Cd2Zn4S5Se (P3m1)

The starting structure is that of ZnS (P6_3mc), with 1/6 of the S replaced by Se and 1/3 of the Zn replaced by Cd in one ordered arrangement.

How was it computed?
The geometry is from r2SCAN (VASP, 500 eV cutoff) under symmetry constraints. Single-point runs followed with the hybrid HSE06 (VASP). Values from PBEsol (VASP) and the machine-learned potential PET-OMat-S follow a separate relaxation.

Computing times, on virtual CPUs of a shared Intel Xeon server
Method | k-points | One run
r2SCAN (VASP) | 10×10×2 | not given
r2SCAN (GPAW) | 10×10×2 | 33 min on 8 CPUs
PBEsol (VASP) | 10×10×2 | not given
TASK (GPAW) | 10×10×2 | 3.4 min on 6 CPUs
TPSS (VASP) | 10×10×2 | not given
HSE06 (VASP) | 5×5×1 | not given
r2SCANh (VASP) | 5×5×1 | not given
PET-OMat-S | n/a | under 1 s on 1 CPU
One run is the wall time to compute the 12-atom cell from scratch, at fixed geometry with those k-points, plus any analysis of its bands, orbitals and charges, which differs between methods.

The formation energy's elemental references include the S8 molecule.

Where are the atoms?
The crystal is trigonal (P3m1). Its primitive cell in fractional coordinates:
a, b, c = 3.934, 3.934, 19.648 Å; α, β, γ = 90°, 90°, 120°
S 0.6667 0.3333 0.9661
S 0 0 0.8106
S 0.6667 0.3333 0.2779
S 0.3333 0.6667 0.6285
S 0.3333 0.6667 0.1221
Zn 0.6667 0.3333 0.8473
Zn 0 0 0.3144
Zn 0.6667 0.3333 0.159
Zn 0.3333 0.6667 0.0032
Se 0 0 0.4385
Cd 0 0 0.6817
Cd 0.3333 0.6667 0.5006

What does the calculation predict?
Property | r2SCAN | HSE06 | PBEsol | PET-OMat-S
Band gap (eV) | 1.10 | 1.65 | 0.57 | n/a
Formation energy (eV/atom) | −0.861 | n/a | −0.692 | −0.710
Volume per atom (Å³) | 21.94 | n/a | 21.51 | 22.63
Bulk modulus (GPa) | n/a | n/a | n/a | 59
Harmonic-mean electron mass (m_e) | 0.173 | n/a | 0.129 | n/a
Harmonic-mean hole mass (m_e) | 0.49 | n/a | 0.39 | n/a

In r2SCAN the gap is direct; the valence edge is mainly Se p; the conduction edge is mainly S s and Zn s. The force field Stillinger-Weber disagrees on the bulk modulus, giving 81 GPa.

What is known of its stability?
At 0 K, PET-OMat-S finds no imaginary vibration in a supercell of 48 atoms.